Relaxed structures: Co10Pd5Ni

A uniaxial stress strained Co10Pd5Ni along [001]. Positive strain is tensile. Indices refer to the conventional cell of the ordered crystal (Pm). The atoms and the rest of the lattice relaxed, so that the only stress is the imposed one.

Co10Pd5Ni (Pm), -1% uniaxial strain along [001], spin-polarized, relaxed in PBEsol:
{"group": "Pm", "cell": {"a": 4.453, "b": 5.209, "c": 8.162, "beta": 90.02}, "sites": [["Co", "1b", 0.3344, 0.5, 0.8748], ["Co", "1b", 0.6743, 0.5, 0.6293], ["Co", "2c", 0.1586, 0.2708, 0.1185], ["Co", "2c", 0.1612, 0.2699, 0.6315], ["Co", "2c", 0.8355, 0.2714, 0.8737], ["Co", "2c", 0.8387, 0.2667, 0.3765], ["Ni", "1b", 0.6679, 0.5, 0.1198], ["Pd", "1a", 0.3132, 0, 0.3746], ["Pd", "1a", 0.3171, 0, 0.8753], ["Pd", "1a", 0.6821, 0, 0.1251], ["Pd", "1a", 0.6822, 0, 0.6253], ["Pd", "1b", 0.3407, 0.5, 0.3754]]}

Co10Pd5Ni (Pm), +1% uniaxial strain along [001], spin-polarized, relaxed in PBEsol:
{"group": "Pm", "cell": {"a": 4.43, "b": 5.179, "c": 8.327, "beta": 90.04}, "sites": [["Co", "1b", 0.3336, 0.5, 0.875], ["Co", "1b", 0.674, 0.5, 0.6291], ["Co", "2c", 0.1598, 0.27, 0.1182], ["Co", "2c", 0.1629, 0.2692, 0.6318], ["Co", "2c", 0.8347, 0.2707, 0.8735], ["Co", "2c", 0.8375, 0.2645, 0.3768], ["Ni", "1b", 0.6678, 0.5, 0.1197], ["Pd", "1a", 0.3159, 0, 0.3746], ["Pd", "1a", 0.3186, 0, 0.8753], ["Pd", "1a", 0.6804, 0, 0.1249], ["Pd", "1a", 0.6809, 0, 0.6256], ["Pd", "1b", 0.3391, 0.5, 0.3753]]}

Co10Pd5Ni (Pm), +2% uniaxial strain along [001], spin-polarized, relaxed in PBEsol:
{"group": "Pm", "cell": {"a": 4.419, "b": 5.166, "c": 8.409, "beta": 90.05}, "sites": [["Co", "1b", 0.3332, 0.5, 0.8752], ["Co", "1b", 0.6739, 0.5, 0.629], ["Co", "2c", 0.1604, 0.2696, 0.1179], ["Co", "2c", 0.1637, 0.269, 0.632], ["Co", "2c", 0.8342, 0.2703, 0.8734], ["Co", "2c", 0.8369, 0.2635, 0.3771], ["Ni", "1b", 0.6678, 0.5, 0.1197], ["Pd", "1a", 0.317, 0, 0.3745], ["Pd", "1a", 0.3194, 0, 0.8752], ["Pd", "1a", 0.6796, 0, 0.1249], ["Pd", "1a", 0.6803, 0, 0.6256], ["Pd", "1b", 0.3383, 0.5, 0.3752]]}

Co10Pd5Ni (Pm), +2% uniaxial strain along [001], other dimensions held, spin-polarized, relaxed in PBEsol:
{"group": "Pm", "cell": {"a": 4.441, "b": 5.193, "c": 8.409, "beta": 90.03}, "sites": [["Co", "1b", 0.3331, 0.5, 0.8751], ["Co", "1b", 0.6743, 0.5, 0.629], ["Co", "2c", 0.1599, 0.2702, 0.118], ["Co", "2c", 0.1633, 0.2694, 0.632], ["Co", "2c", 0.8345, 0.2708, 0.8733], ["Co", "2c", 0.8373, 0.2642, 0.377], ["Ni", "1b", 0.6678, 0.5, 0.1197], ["Pd", "1a", 0.3165, 0, 0.3746], ["Pd", "1a", 0.319, 0, 0.8753], ["Pd", "1a", 0.68, 0, 0.1249], ["Pd", "1a", 0.6806, 0, 0.6256], ["Pd", "1b", 0.3387, 0.5, 0.3752]]}
